Relaxed structures: Sr2OI2

Biaxial strain was applied to Sr2OI2 in the (100) plane. Positive strain is tensile. Indices refer to the conventional cell of the ordered crystal (Ibam). The atoms and the rest of the lattice relaxed, so that the only stress is the imposed one.

Sr2OI2 (Ibam), relaxed in PBE (VASP):
{"group": "Ibam", "cell": {"a": 7.746, "b": 13.04, "c": 6.543}, "sites": [["I", "8j", 0.1463, 0.1497, 0], ["O", "4b", 0, 0.5, 0.25], ["Sr", "8j", 0.1702, 0.4116, 0]]}

Sr2OI2 (Ibam), -0.5% biaxial strain in the (100) plane, relaxed in PBE (VASP):
{"group": "Ibam", "cell": {"a": 7.819, "b": 12.975, "c": 6.51}, "sites": [["I", "8j", 0.146, 0.1491, 0.5], ["O", "4b", 0, 0.5, 0.25], ["Sr", "8j", 0.1697, 0.4115, 0.5]]}

Sr2OI2 (Ibam), +0.5% biaxial strain in the (100) plane, relaxed in PBE (VASP):
{"group": "Ibam", "cell": {"a": 7.678, "b": 13.105, "c": 6.575}, "sites": [["I", "8j", 0.1467, 0.1502, 0], ["O", "4b", 0, 0.5, 0.25], ["Sr", "8j", 0.1705, 0.4117, 0]]}

Sr2OI2 (Ibam), +1% biaxial strain in the (100) plane, relaxed in PBE (VASP):
{"group": "Ibam", "cell": {"a": 7.612, "b": 13.17, "c": 6.608}, "sites": [["I", "8j", 0.1472, 0.1507, 0], ["O", "4b", 0, 0.5, 0.25], ["Sr", "8j", 0.1708, 0.4117, 0]]}

Sr2OI2 (Ibam), +1% biaxial strain in the (100) plane, other dimensions held, relaxed in PBE (VASP):
{"group": "Ibam", "cell": {"a": 7.746, "b": 13.17, "c": 6.608}, "sites": [["I", "8j", 0.1477, 0.1501, 0], ["O", "4b", 0, 0.5, 0.25], ["Sr", "8j", 0.1693, 0.4123, 0]]}
